Relaxed structures from a DFT study of Ge on Se's site in ZnSe (F-43m)

They can include metastable forms and reference structures, such as a clean host or a free molecule. Learned potentials proposed many of the starting structures, and made any amorphous part.

A periodic cell (GeSe63Zn64, charge -1, net moment 1 μB), relaxed in r2SCAN:
128
Lattice="-11.333 0 11.333 0 11.333 11.333 -11.333 11.333 0" pbc="T T T"
Zn -5.656 2.829 2.826
Zn -8.502 5.672 2.831
Zn -11.336 8.517 2.834
Zn -5.662 8.485 2.829
Zn -14.117 11.334 2.82
Zn -8.552 11.358 2.808
Se -4.24 4.241 4.248
Se -12.682 12.782 4.186
Se -7.074 7.063 4.258
Se -9.902 9.87 4.281
Zn -11.323 11.334 5.624
Zn -14.13 14.142 5.632
Zn -8.507 2.829 5.676
Zn -5.663 5.65 5.669
Zn -14.164 8.502 5.666
Zn -8.502 8.48 5.676
Zn -2.832 8.494 5.664
Zn -16.993 11.332 5.67
Zn -5.658 11.333 5.675
Se -7.085 4.241 7.091
Se -9.922 7.074 7.089
Se -4.25 7.073 7.083
Se -12.748 9.93 7.072
Se -7.078 9.902 7.087
Se -9.912 12.745 7.073
Se -15.582 12.761 7.083
Se -12.747 15.574 7.076
Zn -14.167 5.667 8.499
Zn -8.507 5.67 8.497
Zn -17 8.502 8.502
Zn -11.337 8.509 8.487
Zn -5.668 8.494 8.502
Zn -19.842 11.333 8.543
Zn -14.172 11.332 8.497
Zn -8.497 11.332 8.487
Zn -2.84 11.333 8.492
Zn -17.035 14.141 8.534
Zn -11.325 14.162 8.491
Zn -14.171 16.983 8.497
Zn -11.331 19.812 8.49
Se -9.946 4.288 9.89
Se -12.765 7.107 9.904
Se -7.083 7.076 9.918
Se -15.598 9.931 9.921
Se -9.913 9.914 9.914
Se -4.251 9.902 9.913
Se -12.75 12.749 9.916
Se -7.077 12.744 9.912
Se -15.592 15.573 9.92
Se -9.915 15.58 9.914
Se -12.758 18.395 9.909
Se -18.482 12.781 9.981
Zn -14.136 2.821 11.317
Zn -16.992 5.666 11.327
Zn -11.351 5.686 11.319
Zn -19.829 8.517 11.332
Zn -14.182 8.511 11.33
Zn -8.5 8.495 11.334
Zn -17.047 11.334 11.347
Zn -11.335 11.331 11.331
Zn -5.652 11.333 11.332
Zn -14.176 14.162 11.341
Zn -8.494 14.167 11.328
Zn -17.001 17 11.342
Zn -11.33 17.005 11.336
Zn -14.171 19.818 11.337
Zn -8.642 2.919 11.45
Zn -22.61 11.357 11.359
Se -12.761 4.278 12.732
Se -15.578 7.075 12.747
Se -7.079 9.914 12.748
Se -4.236 12.746 12.747
Se -12.766 21.213 12.729
Se -9.915 7.081 12.751
Se -18.398 9.88 12.771
Se -12.752 9.914 12.753
Ge -21.25 12.649 12.752
Se -15.595 12.746 12.755
Se -9.916 12.748 12.75
Se -18.401 15.611 12.772
Se -12.753 15.58 12.75
Se -7.079 15.58 12.75
Se -15.586 18.408 12.755
Se -9.916 18.415 12.75
Zn -11.186 2.921 14.052
Zn -14.165 5.667 14.158
Zn -11.332 8.495 14.166
Zn -14.18 11.333 14.169
Zn -8.497 11.331 14.168
Zn -17.025 14.154 14.186
Zn -11.338 14.167 14.172
Zn -19.812 17.02 14.183
Zn -14.171 16.999 14.174
Zn -16.982 19.844 14.17
Se -12.748 7.077 15.583
Se -15.58 9.902 15.588
Se -9.918 9.914 15.587
Se -18.393 12.72 15.61
Se -12.754 12.744 15.589
Se -7.081 12.749 15.584
Se -21.215 15.622 15.614
Se -15.585 15.578 15.586
Se -9.916 15.581 15.587
Se -18.398 18.441 15.598
Se -12.752 18.41 15.585
Se -15.565 21.264 15.581
Zn -11.334 11.332 17.013
Zn -19.807 14.155 16.985
Zn -14.174 14.168 17.006
Zn -22.659 17.004 17.003
Zn -16.996 17 17.003
Zn -11.341 17 17.004
Zn -19.828 19.843 17.014
Se -12.753 9.901 18.413
Se -15.582 12.742 18.417
Se -9.919 12.745 18.428
Se -18.407 15.581 18.421
Se -12.754 15.58 18.416
Se -21.241 18.407 18.413
Se -15.581 18.418 18.418
Se -18.415 21.263 18.429
Zn -16.988 14.168 19.83
Zn -19.823 17 19.831
Zn -11.355 14.154 19.852
Se -12.771 12.719 21.225
Se -18.411 18.41 21.25
Se -21.261 21.202 21.218
Se -15.576 15.578 21.25

A periodic cell (GeSe26Zn27, charge +2), relaxed in r2SCAN with forces of up to 0.13 eV/Å left:
54
Lattice="-8.4998 0 8.4998 0 8.4998 8.4998 -8.4998 8.4998 0" pbc="T T T"
Ge -7.729 9.422 1.997
Zn -5.723 8.541 3.043
Zn -0.331 3.435 3.123
Se -9.613 9.783 3.992
Se -4.189 4.204 4.208
Se -7.036 6.909 4.353
Zn -2.743 2.875 5.609
Zn -2.878 8.44 5.638
Zn -5.598 5.536 5.735
Zn -11.336 5.674 5.668
Zn -8.372 8.406 5.74
Zn -5.648 11.338 5.724
Se -12.618 9.871 6.978
Se -9.826 12.713 7.049
Se -7.112 4.158 7.123
Se -4.224 7.012 7.106
Se -9.917 7.083 7.081
Se -7.044 9.897 7.099
Zn -5.271 3.096 8.158
Zn -0.231 8.649 8.427
Zn -8.46 5.722 8.491
Zn -14.213 5.755 8.534
Zn -11.29 8.497 8.545
Zn -5.632 8.477 8.496
Zn -8.454 11.309 8.524
Zn -2.93 11.357 8.456
Zn -11.288 14.096 8.464
Se -10.016 4.355 9.827
Se -7.064 7.088 9.916
Se -12.848 7.221 9.948
Se -9.89 9.911 9.926
Se -4.235 9.901 9.904
Se -7.056 12.742 9.913
Se -9.876 15.493 9.933
Se -12.709 12.714 9.954
Zn -2.864 8.434 11.242
Zn -5.639 5.724 11.305
Zn -11.42 5.791 11.305
Zn -8.492 8.501 11.336
Zn -5.659 11.319 11.311
Zn -11.293 11.28 11.364
Zn -8.471 14.071 11.383
Se -9.916 7.081 12.738
Se -7.073 9.916 12.729
Se -12.748 9.933 12.802
Se -9.935 12.731 12.774
Se -15.517 12.837 12.812
Se -12.73 15.597 12.752
Zn -5.689 8.512 14.129
Zn -8.513 11.294 14.124
Zn -8.47 5.796 14.232
Se -10.054 9.97 15.493
Se -12.807 12.839 15.603
Se -15.618 15.739 15.669

A periodic cell (GeSe26Zn27, charge +2), relaxed in r2SCAN with forces of up to 0.11 eV/Å left:
54
Lattice="-8.4998 0 8.4998 0 8.4998 8.4998 -8.4998 8.4998 0" pbc="T T T"
Zn -5.693 5.689 0.028
Zn -2.875 5.704 2.838
Zn -0.242 3.204 3.047
Zn -5.608 8.483 3.051
Se -9.76 9.787 4.131
Se -4.198 4.183 4.233
Se -7.048 6.952 4.331
Zn -11.231 11.316 5.606
Zn -5.595 5.559 5.711
Zn -11.334 5.654 5.678
Zn -8.415 8.421 5.731
Zn -2.836 8.406 5.655
Zn -5.636 11.298 5.715
Se -12.654 9.852 7.025
Se -7.115 4.188 7.096
Se -4.221 7.013 7.107
Se -9.92 7.066 7.091
Se -7.047 9.88 7.098
Se -9.853 12.694 7.066
Zn -5.292 3.113 8.172
Zn -0.19 8.57 8.383
Zn -8.471 5.701 8.498
Zn -5.636 8.466 8.496
Zn -8.449 11.303 8.515
Zn -2.902 11.319 8.476
Zn -11.291 14.096 8.475
Zn -11.286 8.484 8.554
Se -9.969 4.279 9.844
Se -12.797 7.134 9.944
Se -7.064 7.072 9.914
Se -9.875 9.897 9.925
Se -4.241 9.885 9.909
Se -7.059 12.724 9.924
Se -9.881 15.521 9.931
Se -12.697 12.717 9.975
Ge -15.989 9.391 10.327
Zn -5.651 5.705 11.318
Zn -2.862 8.44 11.276
Zn -8.479 8.482 11.336
Zn -5.655 11.304 11.32
Zn -11.266 11.274 11.361
Zn -8.471 14.093 11.362
Se -9.892 7.048 12.737
Se -7.068 9.898 12.736
Se -12.695 9.912 12.816
Se -9.918 12.737 12.768
Se -15.513 12.763 12.782
Se -12.734 15.57 12.761
Zn -5.679 8.491 14.137
Zn -8.503 11.287 14.118
Zn -16.984 14.204 14.203
Se -10.02 9.941 15.497
Se -12.781 12.786 15.598
Se -15.592 15.644 15.631

A periodic cell (GeSe26Zn27, charge +2), relaxed in r2SCAN with forces of up to 0.11 eV/Å left:
54
Lattice="-8.4998 0 8.4998 0 8.4998 8.4998 -8.4998 8.4998 0" pbc="T T T"
Zn -2.838 5.626 2.848
Zn -8.473 5.679 2.795
Zn -0.315 3.123 3.137
Se -4.258 4.201 4.249
Se -7.061 7.104 4.216
Se -9.945 9.846 4.274
Zn -5.646 5.673 5.621
Zn -2.831 8.391 5.657
Zn -8.455 8.48 5.696
Zn -11.359 11.322 5.687
Zn -5.644 11.295 5.717
Zn -8.516 14.13 5.667
Se -7.136 4.244 7.035
Se -4.258 7.036 7.092
Se -9.91 7.065 7.062
Se -12.793 9.814 7.117
Se -7.076 9.898 7.097
Se -9.918 12.702 7.089
Zn -5.449 3.095 8.253
Zn -8.492 5.695 8.495
Zn -11.28 8.456 8.532
Zn -5.666 8.481 8.49
Zn -8.486 11.315 8.511
Zn -2.891 11.303 8.47
Zn -5.667 14.138 8.505
Zn -11.293 14.17 8.477
Ge -15.351 9.469 9.682
Se -9.934 4.226 9.853
Se -12.737 7.048 9.919
Se -7.083 7.068 9.904
Se -9.898 9.891 9.916
Se -4.265 9.898 9.897
Se -7.079 12.735 9.912
Se -9.875 15.622 9.883
Se -12.718 12.728 9.95
Zn -5.673 5.687 11.302
Zn -8.499 8.473 11.321
Zn -2.87 8.484 11.281
Zn -5.679 11.311 11.313
Zn -14.003 8.539 11.445
Zn -11.265 11.298 11.355
Se -9.9 7.028 12.731
Se -7.088 9.888 12.722
Se -9.898 12.786 12.718
Se -12.741 15.559 12.725
Se -12.659 9.927 12.822
Se -15.524 12.724 12.761
Zn -5.707 8.449 14.097
Zn -8.513 11.311 14.084
Zn -11.332 14.162 14.149
Se -10.005 9.946 15.468
Se -12.75 12.765 15.573
Se -15.583 15.553 15.572
Zn -8.622 8.571 16.796

A periodic cell (GeSe63Zn64, charge +1, net moment 1 μB), relaxed in r2SCAN:
128
Lattice="-11.333 0 11.333 0 11.333 11.333 -11.333 11.333 0" pbc="T T T"
Zn -8.499 8.5 0.006
Zn -2.855 5.681 2.825
Zn -11.321 8.524 2.824
Zn -5.656 8.489 2.85
Zn -0.292 3.134 3.125
Se -4.242 4.23 4.238
Se -7.08 7.07 4.249
Se -9.889 9.917 4.257
Se -12.749 12.7 4.254
Zn -5.663 5.655 5.66
Zn -14.164 8.499 5.663
Zn -8.485 8.491 5.672
Zn -2.824 8.472 5.659
Zn -11.289 11.303 5.699
Zn -5.622 11.3 5.705
Zn -8.46 14.138 5.713
Zn -14.187 14.158 5.689
Zn -11.325 17.014 5.69
Se -7.089 4.236 7.079
Se -9.926 7.088 7.074
Se -4.243 7.062 7.077
Se -12.751 9.915 7.083
Se -7.073 9.899 7.091
Se -15.598 12.73 7.098
Se -9.906 12.744 7.098
Se -12.737 15.564 7.079
Zn -5.676 2.841 8.508
Zn -8.497 5.686 8.47
Zn -17.002 8.505 8.501
Zn -11.334 8.502 8.501
Zn -5.663 8.475 8.498
Zn -0.016 8.491 8.491
Zn -14.157 11.328 8.516
Zn -8.484 11.322 8.507
Zn -2.871 11.301 8.454
Zn -11.322 14.162 8.518
Zn -14.159 16.99 8.498
Zn -8.498 17.006 8.513
Se -9.95 4.269 9.882
Se -12.76 7.087 9.914
Se -7.088 7.068 9.92
Se -15.587 9.916 9.921
Se -9.915 9.912 9.915
Se -4.255 9.902 9.908
Se -18.446 12.714 9.946
Se -12.743 12.743 9.924
Se -7.079 12.75 9.912
Se -15.579 15.569 9.924
Se -9.91 15.583 9.921
Se -12.746 18.405 9.916
Zn -8.444 2.97 11.245
Zn -11.322 5.709 11.318
Zn -14.165 8.51 11.336
Zn -8.497 8.506 11.329
Zn -2.832 8.498 11.32
Zn -11.326 11.329 11.339
Zn -5.674 11.323 11.318
Zn -2.88 14.143 11.294
Zn -14.154 14.161 11.346
Zn -8.499 14.162 11.332
Zn -16.979 17.013 11.33
Zn -11.327 16.999 11.339
Zn -5.679 17.006 11.331
Zn -16.984 11.315 11.366
Ge -21.037 12.481 12.545
Se -12.763 4.246 12.699
Se -15.586 7.083 12.74
Se -7.083 9.912 12.748
Se -9.916 12.748 12.749
Se -4.262 12.745 12.739
Se -7.087 15.585 12.744
Se -12.74 21.265 12.72
Se -9.918 7.089 12.75
Se -18.415 9.911 12.77
Se -12.749 9.914 12.752
Se -15.578 12.746 12.761
Se -18.402 15.587 12.774
Se -12.745 15.584 12.755
Se -15.575 18.423 12.757
Se -9.916 18.422 12.751
Zn -2.861 11.308 14.123
Zn -8.489 5.706 14.152
Zn -11.335 8.512 14.167
Zn -5.67 8.504 14.167
Zn -14.16 11.33 14.176
Zn -8.506 11.33 14.158
Zn -16.97 14.163 14.191
Zn -11.334 14.164 14.167
Zn -5.683 14.164 14.155
Zn -14.152 17.009 14.168
Zn -8.505 16.999 14.162
Zn -19.763 11.399 14.256
Se -12.734 7.058 15.569
Se -15.567 9.898 15.587
Se -9.918 9.915 15.583
Se -12.752 12.75 15.586
Se -7.089 12.744 15.575
Se -21.2 15.577 15.599
Se -15.572 15.6 15.588
Se -9.921 15.583 15.578
Se -18.416 18.418 15.591
Se -12.74 18.439 15.57
Se -15.58 21.249 15.582
Se -18.339 12.756 15.656
Zn -8.503 8.509 16.997
Zn -11.341 11.331 16.992
Zn -5.681 11.328 16.988
Zn -14.166 14.171 16.995
Zn -8.512 14.161 16.985
Zn -16.994 17.009 17.004
Zn -11.336 17.01 16.981
Se -12.75 9.9 18.402
Se -9.926 12.746 18.409
Se -15.582 12.761 18.415
Se -18.41 15.599 18.427
Se -12.76 15.604 18.398
Se -21.239 18.418 18.422
Se -15.585 18.427 18.417
Se -18.42 21.248 18.418
Zn -8.528 11.317 19.813
Zn -16.999 14.171 19.832
Zn -11.359 14.169 19.789
Zn -14.172 17.01 19.824
Se -12.823 12.767 21.165
Se -15.593 15.6 21.242
Se -18.419 18.426 21.252
Se -21.26 21.246 21.25
Zn -11.416 11.408 22.568

A periodic cell (GeSe26Zn27, charge +2), relaxed in HSE06:
54
Lattice="-8.4998 0 8.4998 0 8.4998 8.4998 -8.4998 8.4998 0" pbc="T T T"
Zn -2.91 5.618 2.794
Zn -8.441 5.761 2.761
Zn -5.413 8.19 3.149
Zn -0.39 3.081 3.162
Se -4.303 4.197 4.239
Se -7.073 7.016 4.386
Se -10.015 9.874 4.377
Zn -8.469 2.87 5.631
Zn -0.053 5.604 5.568
Zn -2.832 8.408 5.599
Zn -11.314 5.713 5.678
Zn -5.713 11.36 5.708
Zn -2.987 2.855 5.772
Zn -5.615 5.535 5.785
Zn -8.498 8.504 5.752
Se -4.247 7.08 7.076
Se -7.071 9.918 7.102
Se -9.928 12.723 7.053
Se -9.908 7.068 7.15
Se -12.961 9.845 7.167
Se -7.035 4.035 7.275
Zn -2.627 5.846 8.439
Zn -2.922 11.282 8.439
Zn -5.744 14.11 8.437
Zn -8.487 5.616 8.545
Zn -11.363 8.505 8.519
Zn -5.67 8.493 8.504
Ge -15.07 10.348 8.45
Zn -8.51 11.337 8.487
Se -9.706 15.796 9.829
Se -9.99 4.189 9.87
Se -12.822 7.043 9.866
Se -7.09 7.072 9.901
Se -9.928 9.919 9.901
Se -4.268 9.902 9.909
Se -7.102 12.735 9.906
Se -12.559 12.944 9.93
Zn -13.843 10.936 10.474
Zn -5.581 5.768 11.284
Zn -8.51 8.498 11.3
Zn -2.792 8.524 11.255
Zn -5.719 11.293 11.311
Zn -11.074 11.56 11.283
Se -15.529 12.712 12.637
Se -9.954 7.026 12.653
Se -7.111 9.886 12.736
Se -12.737 10.055 12.65
Se -12.664 15.607 12.714
Se -9.79 12.889 12.791
Zn -5.672 8.424 14.056
Se -10.038 9.966 15.4
Se -15.592 15.47 15.431
Se -12.751 12.766 15.54
Zn -8.43 8.621 16.62

A periodic cell (GeSe26Zn27, charge +1, net moment 1 μB), relaxed in HSE06:
54
Lattice="-8.4998 0 8.4998 0 8.4998 8.4998 -8.4998 8.4998 0" pbc="T T T"
Zn -5.668 5.664 0.01
Zn -8.484 5.689 2.821
Zn -2.845 5.661 2.832
Zn -0.301 3.142 3.135
Se -4.24 4.22 4.248
Se -7.065 7.08 4.257
Se -9.924 9.862 4.266
Zn -5.646 5.67 5.647
Zn -11.326 5.67 5.658
Zn -2.825 8.432 5.659
Zn -8.455 8.478 5.699
Zn -11.36 11.329 5.697
Zn -5.631 11.301 5.711
Zn -8.498 14.164 5.683
Se -7.122 4.279 7.044
Se -9.929 7.092 7.08
Se -4.25 7.055 7.091
Se -12.793 9.878 7.13
Se -7.075 9.911 7.099
Se -9.909 12.721 7.081
Zn -5.612 3.011 8.412
Zn -8.487 5.716 8.485
Zn -11.316 8.49 8.533
Zn -5.659 8.492 8.496
Zn -8.491 11.331 8.515
Zn -2.876 11.306 8.467
Zn -11.31 14.17 8.487
Ge -15.33 9.602 9.691
Se -9.925 4.242 9.859
Se -12.751 7.076 9.926
Se -7.083 7.088 9.92
Se -9.911 9.914 9.923
Se -4.261 9.913 9.913
Se -7.082 12.75 9.918
Se -12.727 12.762 9.946
Se -9.903 15.596 9.898
Zn -5.651 5.711 11.32
Zn -8.501 8.507 11.335
Zn -2.859 8.484 11.29
Zn -11.306 11.331 11.349
Zn -5.679 11.334 11.326
Zn -14.071 8.532 11.453
Se -9.895 7.041 12.734
Se -7.086 9.915 12.745
Se -9.907 12.777 12.732
Se -12.673 9.928 12.816
Se -15.524 12.739 12.765
Se -12.742 15.592 12.757
Zn -5.692 8.493 14.146
Zn -8.516 11.339 14.127
Se -9.981 9.94 15.502
Se -12.749 12.77 15.584
Se -15.581 15.58 15.591
Zn -8.605 8.553 16.882

A periodic cell (GeSe26Zn27, charge -2), relaxed in HSE06:
54
Lattice="-8.4998 0 8.4998 0 8.4998 8.4998 -8.4998 8.4998 0" pbc="T T T"
Zn -5.661 2.847 2.836
Zn -8.512 5.694 2.848
Zn -11.308 8.492 2.843
Se -4.247 4.262 4.252
Se -7.077 7.072 4.259
Se -9.938 9.917 4.275
Zn -8.507 8.491 5.641
Zn -8.498 2.837 5.709
Zn -2.831 2.834 5.663
Zn -5.694 5.684 5.661
Zn -14.153 8.492 5.689
Se -7.055 4.263 7.066
Se -9.903 7.064 7.092
Se -4.241 7.085 7.072
Se -12.719 9.919 7.056
Se -7.085 9.912 7.079
Se -9.916 12.761 7.08
Zn -11.29 2.837 8.498
Zn -8.492 5.625 8.502
Zn -14.149 5.696 8.484
Zn -11.354 8.491 8.487
Zn -5.658 8.501 8.491
Zn -8.502 11.346 8.494
Zn -11.329 14.186 8.519
Zn -16.903 8.581 8.597
Zn -14.221 11.259 8.563
Se -9.932 4.265 9.938
Se -12.733 7.069 9.918
Se -7.079 7.079 9.916
Se -9.917 9.912 9.91
Se -4.245 9.912 9.922
Ge -15.585 9.959 9.912
Se -12.723 12.769 9.896
Se -7.08 12.756 9.915
Se -9.928 15.567 9.916
Zn -14.264 8.585 11.229
Zn -11.334 5.684 11.307
Zn -8.504 8.502 11.338
Zn -16.935 11.261 11.271
Zn -11.37 11.339 11.336
Zn -14.166 14.128 11.329
Se -12.746 9.896 12.749
Se -12.753 15.565 12.743
Se -9.923 7.087 12.757
Se -7.074 9.912 12.754
Se -9.912 12.728 12.754
Se -15.6 12.768 12.77
Zn -14.161 11.338 14.125
Zn -11.332 8.556 14.164
Zn -16.975 14.185 14.166
Zn -11.33 14.16 14.167
Se -9.914 9.894 15.582
Se -12.744 12.728 15.583
Se -15.583 15.569 15.569

A periodic cell (GeSe26Zn27, charge -1, net moment 1 μB), relaxed in HSE06:
54
Lattice="-8.4998 0 8.4998 0 8.4998 8.4998 -8.4998 8.4998 0" pbc="T T T"
Zn -5.666 2.836 2.829
Zn -8.508 5.678 2.84
Zn -11.288 8.508 2.821
Se -9.867 9.952 4.204
Se -4.241 4.232 4.252
Se -7.07 7.04 4.272
Zn -8.488 8.508 5.625
Zn -11.325 5.674 5.671
Zn -5.666 5.656 5.67
Zn -14.17 8.508 5.704
Zn -11.332 11.303 5.664
Zn -8.497 14.154 5.655
Se -7.111 4.277 7.072
Se -9.93 7.134 7.07
Se -4.244 7.068 7.079
Se -7.08 9.909 7.079
Se -12.794 9.954 7.128
Se -9.918 12.731 7.077
Zn -11.303 2.824 8.48
Zn -14.151 5.679 8.49
Zn -8.521 5.705 8.476
Zn -16.958 8.509 8.52
Zn -11.376 8.509 8.51
Zn -5.654 8.504 8.492
Zn -8.495 11.335 8.501
Zn -11.339 14.155 8.5
Zn -5.79 2.924 8.619
Se -9.914 4.268 9.891
Se -12.732 7.048 9.934
Se -7.08 7.088 9.915
Ge -15.583 9.809 9.911
Se -9.917 9.909 9.915
Se -4.236 9.914 9.915
Se -7.079 12.751 9.916
Se -9.935 15.542 9.902
Se -12.737 12.776 9.951
Zn -8.365 2.921 11.225
Zn -11.324 5.656 11.324
Zn -14.208 8.519 11.308
Zn -8.503 8.504 11.34
Zn -11.351 11.32 11.351
Zn -14.137 14.212 11.356
Se -9.917 7.068 12.75
Se -12.736 9.886 12.761
Se -7.08 9.914 12.759
Se -9.924 12.737 12.754
Se -15.537 12.779 12.765
Se -12.719 15.625 12.771
Zn -11.331 8.513 14.163
Zn -14.141 11.32 14.15
Zn -8.519 11.325 14.186
Se -9.923 9.883 15.57
Se -12.738 12.736 15.577
Se -15.587 15.536 15.554

A periodic cell (GeSe26Zn27), relaxed in HSE06:
54
Lattice="-8.4998 0 8.4998 0 8.4998 8.4998 -8.4998 8.4998 0" pbc="T T T"
Zn -2.785 0.017 2.797
Zn -2.831 5.647 2.84
Zn -5.673 8.455 2.873
Se -9.772 9.97 4.111
Se -4.236 4.197 4.252
Se -7.086 7.018 4.285
Zn -8.472 8.516 5.631
Zn -5.688 0.023 5.707
Zn -5.643 5.645 5.664
Zn -11.33 5.681 5.665
Zn -2.829 8.475 5.662
Zn -11.335 11.286 5.665
Zn -8.517 14.141 5.662
Se -7.158 4.306 7.047
Se -4.246 7.053 7.083
Se -9.953 7.163 7.055
Se -7.068 9.911 7.077
Se -9.923 12.694 7.073
Se -12.894 9.979 7.228
Zn -8.534 5.76 8.462
Zn -11.383 8.523 8.528
Zn -5.654 8.496 8.491
Zn -8.491 11.315 8.507
Zn -11.332 14.144 8.481
Zn -5.659 14.157 8.499
Zn -8.496 16.954 8.465
Zn -5.854 3.083 8.655
Se -9.925 4.286 9.85
Se -12.731 7.037 9.927
Se -7.078 7.095 9.919
Ge -15.563 9.682 9.898
Se -9.926 9.912 9.926
Se -4.237 9.911 9.905
Se -7.081 12.731 9.914
Se -9.934 15.532 9.901
Se -12.729 12.79 9.978
Zn -8.342 3.081 11.212
Zn -8.507 8.5 11.338
Zn -5.673 11.316 11.322
Zn -8.505 14.156 11.33
Zn -5.617 5.761 11.367
Zn -11.342 11.311 11.366
Se -9.91 7.05 12.743
Se -12.726 9.871 12.772
Se -7.089 9.911 12.756
Se -9.926 12.749 12.754
Se -15.493 12.798 12.781
Se -12.707 15.667 12.783
Zn -14.117 11.307 14.172
Zn -8.536 11.312 14.163
Se -15.577 15.518 15.546
Se -9.93 9.869 15.557
Se -12.73 12.749 15.582
Zn -11.317 11.304 16.962

A periodic cell (GeSe26Zn27, charge +2), relaxed in DD-RSH-CAM:
54
Lattice="-8.4998 0 8.4998 0 8.4998 8.4998 -8.4998 8.4998 0" pbc="T T T"
Zn -2.932 5.579 2.745
Zn -2.775 0.02 2.76
Zn -8.435 5.766 2.772
Zn -0.389 3.02 3.123
Zn -5.4 8.112 3.208
Se -4.309 4.182 4.237
Se -7.069 6.975 4.44
Se -10.007 9.862 4.401
Zn -8.475 2.866 5.644
Zn -11.309 5.708 5.696
Zn -5.687 11.331 5.691
Zn -3 2.846 5.79
Zn -5.598 5.488 5.834
Zn -8.505 8.479 5.776
Se -9.909 12.729 7.021
Se -4.221 7.088 7.056
Se -7.066 9.921 7.088
Se -9.931 7.073 7.188
Se -12.974 9.874 7.22
Se -7.044 4.029 7.297
Zn -2.567 5.888 8.419
Zn -2.935 11.245 8.406
Zn -5.779 14.096 8.417
Zn -5.659 8.488 8.482
Ge -15.055 10.396 8.532
Zn -8.513 11.334 8.472
Zn -8.495 5.614 8.563
Zn -11.39 8.514 8.561
Se -9.994 4.146 9.843
Se -9.657 15.832 9.833
Se -12.866 7.028 9.86
Se -7.079 7.08 9.894
Se -9.93 9.934 9.901
Se -4.268 9.887 9.91
Se -7.117 12.729 9.91
Se -12.507 12.988 9.902
Zn -14.041 11.199 10.617
Zn -5.519 5.831 11.261
Zn -8.511 8.506 11.288
Zn -5.73 11.279 11.309
Zn -11.077 11.566 11.279
Se -15.482 12.661 12.544
Se -9.968 7.005 12.594
Se -12.757 10.042 12.597
Se -7.119 9.883 12.744
Se -9.792 12.892 12.798
Se -12.65 15.64 12.753
Zn -8.549 5.586 13.997
Zn -11.326 8.411 14.047
Zn -5.675 8.446 14.095
Se -10.034 9.937 15.388
Se -15.614 15.445 15.391
Se -12.765 12.76 15.534
Zn -8.37 8.653 16.627

A periodic cell (GeSe26Zn27, charge +1, net moment 1 μB), relaxed in DD-RSH-CAM:
54
Lattice="-8.4998 0 8.4998 0 8.4998 8.4998 -8.4998 8.4998 0" pbc="T T T"
Zn -5.676 5.671 0.017
Zn -2.835 5.645 2.827
Zn -8.477 5.702 2.812
Zn -0.306 3.142 3.141
Se -4.237 4.217 4.253
Se -7.059 7.086 4.256
Se -9.922 9.855 4.264
Zn -5.65 5.666 5.647
Zn -11.326 5.67 5.658
Zn -2.825 8.427 5.66
Zn -8.454 8.476 5.7
Zn -11.359 11.312 5.698
Zn -5.63 11.301 5.717
Zn -8.491 14.148 5.676
Se -7.13 4.281 7.041
Se -4.247 7.05 7.09
Se -9.931 7.096 7.084
Se -12.799 9.881 7.137
Se -7.076 9.91 7.101
Se -9.914 12.719 7.079
Zn -5.602 3.037 8.4
Zn -8.488 5.717 8.487
Zn -11.319 8.489 8.539
Zn -5.656 8.49 8.494
Zn -8.493 11.331 8.515
Zn -2.882 11.308 8.466
Zn -11.308 14.165 8.495
Ge -15.336 9.614 9.698
Se -9.918 4.231 9.849
Se -12.743 7.068 9.937
Se -7.082 7.092 9.918
Se -9.912 9.914 9.925
Se -4.261 9.913 9.913
Se -7.083 12.749 9.92
Se -12.726 12.764 9.949
Se -9.902 15.604 9.891
Zn -5.654 5.711 11.318
Zn -8.503 8.504 11.338
Zn -2.86 8.481 11.289
Zn -11.305 11.332 11.347
Zn -5.677 11.333 11.329
Zn -14.057 8.529 11.467
Se -9.896 7.037 12.736
Se -7.088 9.915 12.747
Se -9.903 12.79 12.722
Se -12.67 9.934 12.818
Se -15.513 12.73 12.759
Se -12.746 15.593 12.758
Zn -5.696 8.491 14.148
Zn -8.519 11.341 14.122
Se -9.983 9.947 15.499
Se -12.757 12.783 15.59
Se -15.591 15.575 15.584
Zn -8.618 8.553 16.869

A periodic cell (GeSe26Zn27, net moment 2 μB), relaxed in DD-RSH-CAM:
54
Lattice="-8.4998 0 8.4998 0 8.4998 8.4998 -8.4998 8.4998 0" pbc="T T T"
Zn -8.485 5.699 2.823
Zn -2.836 5.664 2.831
Zn -0.062 2.874 2.88
Se -4.245 4.235 4.249
Se -7.058 7.077 4.256
Se -9.92 9.876 4.259
Zn -2.829 2.839 5.668
Zn -11.332 5.668 5.664
Zn -5.662 5.663 5.66
Zn -2.827 8.446 5.668
Zn -8.474 8.479 5.675
Zn -8.491 14.164 5.674
Se -7.104 4.253 7.063
Se -9.917 7.079 7.084
Se -4.253 7.056 7.097
Se -12.739 9.877 7.074
Se -7.078 9.914 7.088
Se -9.909 12.739 7.088
Zn -5.633 2.873 8.42
Zn -14.17 5.7 8.513
Zn -8.498 5.677 8.499
Zn -11.328 8.481 8.525
Zn -5.662 8.501 8.497
Zn -8.49 11.334 8.508
Zn -11.321 14.164 8.508
Se -9.923 4.247 9.898
Se -12.749 7.085 9.946
Se -7.08 7.08 9.916
Ge -15.554 9.821 9.939
Se -9.911 9.913 9.918
Se -4.251 9.914 9.915
Se -12.751 12.731 9.922
Se -7.079 12.756 9.916
Se -9.895 15.599 9.888
Zn -5.667 5.668 11.327
Zn -8.5 8.501 11.333
Zn -2.836 8.483 11.308
Zn -11.318 11.335 11.344
Zn -5.67 11.337 11.326
Zn -14.095 8.579 11.421
Se -9.899 7.056 12.741
Se -7.081 9.914 12.745
Se -9.908 12.776 12.731
Se -12.748 15.576 12.742
Se -12.67 9.94 12.828
Se -15.567 12.737 12.753
Zn -8.514 11.343 14.136
Zn -5.684 8.482 14.155
Zn -14.149 11.335 14.184
Se -9.987 9.954 15.506
Se -12.761 12.776 15.593
Se -15.601 15.593 15.592
Zn -8.561 8.614 16.915
Zn -11.353 11.342 16.985
